Relaxed structures: InGa2AlP4

Biaxial strain was applied to InGa2AlP4 in the (001) plane. Positive strain is tensile. The atoms and the rest of the lattice relaxed, so that the only stress is the imposed one.

InGa2AlP4 (P-4m2), relaxed in r2SCAN (VASP):
{"group": "P-4m2", "cell": {"a": 3.93, "c": 11.179}, "sites": [["Al", "1c", 0.5, 0.5, 0.5], ["Ga", "2e", 0, 0, 0.2597], ["In", "1b", 0.5, 0.5, 0], ["P", "2g", 0, 0.5, 0.3803], ["P", "2g", 0, 0.5, 0.8591]]}

InGa2AlP4 (P-4m2), relaxed in optB86b-vdW (VASP):
{"group": "P-4m2", "cell": {"a": 3.945, "c": 11.215}, "sites": [["Al", "1c", 0.5, 0.5, 0.5], ["Ga", "2e", 0, 0, 0.2598], ["In", "1b", 0.5, 0.5, 0], ["P", "2g", 0, 0.5, 0.3805], ["P", "2g", 0, 0.5, 0.859]]}

InGa2AlP4 (P-4m2), relaxed in r2SCAN+D3(BJ) (VASP):
{"group": "P-4m2", "cell": {"a": 3.915, "c": 11.125}, "sites": [["Al", "1c", 0.5, 0.5, 0.5], ["Ga", "2e", 0, 0, 0.2597], ["In", "1b", 0.5, 0.5, 0], ["P", "2g", 0, 0.5, 0.3804], ["P", "2g", 0, 0.5, 0.859]]}

InGa2AlP4 (P-4m2), relaxed in TM (VASP):
{"group": "P-4m2", "cell": {"a": 3.92, "c": 11.123}, "sites": [["Al", "1c", 0.5, 0.5, 0.5], ["Ga", "2e", 0, 0, 0.2602], ["In", "1b", 0.5, 0.5, 0], ["P", "2g", 0, 0.5, 0.3807], ["P", "2g", 0, 0.5, 0.8584]]}

InGa2AlP4 (P-4m2), -0.5% biaxial strain in the (001) plane, relaxed in r2SCAN (VASP):
{"group": "P-4m2", "cell": {"a": 3.911, "c": 11.231}, "sites": [["Al", "1c", 0.5, 0.5, 0.5], ["Ga", "2e", 0, 0, 0.2596], ["In", "1b", 0.5, 0.5, 0], ["P", "2g", 0, 0.5, 0.3802], ["P", "2g", 0, 0.5, 0.8591]]}

InGa2AlP4 (P-4m2), -0.5% biaxial strain in the (001) plane, relaxed in PBEsol (Quantum ESPRESSO):
{"group": "P-4m2", "cell": {"a": 3.901, "c": 11.194}, "sites": [["Al", "1c", 0.5, 0.5, 0.5], ["Ga", "2e", 0, 0, 0.2592], ["In", "1b", 0.5, 0.5, 0], ["P", "2g", 0, 0.5, 0.3797], ["P", "2g", 0, 0.5, 0.8595]]}

InGa2AlP4 (P-4m2), -0.5% biaxial strain in the (001) plane, relaxed in optB86b-vdW (VASP):
{"group": "P-4m2", "cell": {"a": 3.925, "c": 11.269}, "sites": [["Al", "1c", 0.5, 0.5, 0.5], ["Ga", "2e", 0, 0, 0.2597], ["In", "1b", 0.5, 0.5, 0], ["P", "2g", 0, 0.5, 0.3804], ["P", "2g", 0, 0.5, 0.859]]}

InGa2AlP4 (P-4m2), -0.5% biaxial strain in the (001) plane, relaxed in TM (VASP):
{"group": "P-4m2", "cell": {"a": 3.9, "c": 11.193}, "sites": [["Al", "1c", 0.5, 0.5, 0.5], ["Ga", "2e", 0, 0, 0.26], ["In", "1b", 0.5, 0.5, 0], ["P", "2g", 0, 0.5, 0.3805], ["P", "2g", 0, 0.5, 0.8585]]}

InGa2AlP4 (P-4m2), +0.5% biaxial strain in the (001) plane, relaxed in r2SCAN (VASP):
{"group": "P-4m2", "cell": {"a": 3.951, "c": 11.125}, "sites": [["Al", "1c", 0.5, 0.5, 0.5], ["Ga", "2e", 0, 0, 0.2598], ["In", "1b", 0.5, 0.5, 0], ["P", "2g", 0, 0.5, 0.3805], ["P", "2g", 0, 0.5, 0.859]]}

InGa2AlP4 (P-4m2), +0.5% biaxial strain in the (001) plane, relaxed in PBEsol (Quantum ESPRESSO):
{"group": "P-4m2", "cell": {"a": 3.941, "c": 11.085}, "sites": [["Al", "1c", 0.5, 0.5, 0.5], ["Ga", "2e", 0, 0, 0.2594], ["In", "1b", 0.5, 0.5, 0], ["P", "2g", 0, 0.5, 0.3799], ["P", "2g", 0, 0.5, 0.8594]]}

InGa2AlP4 (P-4m2), +0.5% biaxial strain in the (001) plane, relaxed in optB86b-vdW (VASP):
{"group": "P-4m2", "cell": {"a": 3.964, "c": 11.161}, "sites": [["Al", "1c", 0.5, 0.5, 0.5], ["Ga", "2e", 0, 0, 0.2598], ["In", "1b", 0.5, 0.5, 0], ["P", "2g", 0, 0.5, 0.3806], ["P", "2g", 0, 0.5, 0.859]]}

InGa2AlP4 (P-4m2), +1% biaxial strain in the (001) plane, relaxed in r2SCAN (VASP):
{"group": "P-4m2", "cell": {"a": 3.97, "c": 11.072}, "sites": [["Al", "1c", 0.5, 0.5, 0.5], ["Ga", "2e", 0, 0, 0.2599], ["In", "1b", 0.5, 0.5, 0], ["P", "2g", 0, 0.5, 0.3806], ["P", "2g", 0, 0.5, 0.859]]}

InGa2AlP4 (P-4m2), +1% biaxial strain in the (001) plane, relaxed in PBEsol (Quantum ESPRESSO):
{"group": "P-4m2", "cell": {"a": 3.96, "c": 11.029}, "sites": [["Al", "1c", 0.5, 0.5, 0.5], ["Ga", "2e", 0, 0, 0.2595], ["In", "1b", 0.5, 0.5, 0], ["P", "2g", 0, 0.5, 0.38], ["P", "2g", 0, 0.5, 0.8594]]}

InGa2AlP4 (P-4m2), +1% biaxial strain in the (001) plane, relaxed in optB86b-vdW (VASP):
{"group": "P-4m2", "cell": {"a": 3.984, "c": 11.106}, "sites": [["Al", "1c", 0.5, 0.5, 0.5], ["Ga", "2e", 0, 0, 0.2599], ["In", "1b", 0.5, 0.5, 0], ["P", "2g", 0, 0.5, 0.3807], ["P", "2g", 0, 0.5, 0.859]]}

InGa2AlP4 (P-4m2), +1% biaxial strain in the (001) plane, relaxed in r2SCAN+D3(BJ) (VASP):
{"group": "P-4m2", "cell": {"a": 3.954, "c": 11.02}, "sites": [["Al", "1c", 0.5, 0.5, 0.5], ["Ga", "2e", 0, 0, 0.2598], ["In", "1b", 0.5, 0.5, 0], ["P", "2g", 0, 0.5, 0.3805], ["P", "2g", 0, 0.5, 0.859]]}

InGa2AlP4 (P-4m2), +1% biaxial strain in the (001) plane, relaxed in TM (VASP):
{"group": "P-4m2", "cell": {"a": 3.959, "c": 11.007}, "sites": [["Al", "1c", 0.5, 0.5, 0.5], ["Ga", "2e", 0, 0, 0.2606], ["In", "1b", 0.5, 0.5, 0], ["P", "2g", 0, 0.5, 0.381], ["P", "2g", 0, 0.5, 0.8583]]}

InGa2AlP4 (P-4m2), +1% biaxial strain in the (001) plane, other dimensions held, relaxed in r2SCAN (VASP):
{"group": "P-4m2", "cell": {"a": 3.97, "c": 11.18}, "sites": [["Al", "1c", 0.5, 0.5, 0.5], ["Ga", "2e", 0, 0, 0.2598], ["In", "1b", 0.5, 0.5, 0], ["P", "2g", 0, 0.5, 0.3805], ["P", "2g", 0, 0.5, 0.8591]]}

InGa2AlP4 (P-4m2), +1% biaxial strain in the (001) plane, other dimensions held, relaxed in PBEsol (Quantum ESPRESSO):
{"group": "P-4m2", "cell": {"a": 3.96, "c": 11.14}, "sites": [["Al", "1c", 0.5, 0.5, 0.5], ["Ga", "2e", 0, 0, 0.2595], ["In", "1b", 0.5, 0.5, 0], ["P", "2g", 0, 0.5, 0.38], ["P", "2g", 0, 0.5, 0.8595]]}

InGa2AlP4 (P-4m2), +1% biaxial strain in the (001) plane, other dimensions held, relaxed in optB86b-vdW (VASP):
{"group": "P-4m2", "cell": {"a": 3.984, "c": 11.215}, "sites": [["Al", "1c", 0.5, 0.5, 0.5], ["Ga", "2e", 0, 0, 0.2598], ["In", "1b", 0.5, 0.5, 0], ["P", "2g", 0, 0.5, 0.3806], ["P", "2g", 0, 0.5, 0.8591]]}

InGa2AlP4 (P-4m2), +1% biaxial strain in the (001) plane, other dimensions held, relaxed in TM (VASP):
{"group": "P-4m2", "cell": {"a": 3.959, "c": 11.122}, "sites": [["Al", "1c", 0.5, 0.5, 0.5], ["Ga", "2e", 0, 0, 0.2589], ["In", "1b", 0.5, 0.5, 0], ["P", "2g", 0, 0.5, 0.3802], ["P", "2g", 0, 0.5, 0.8591]]}
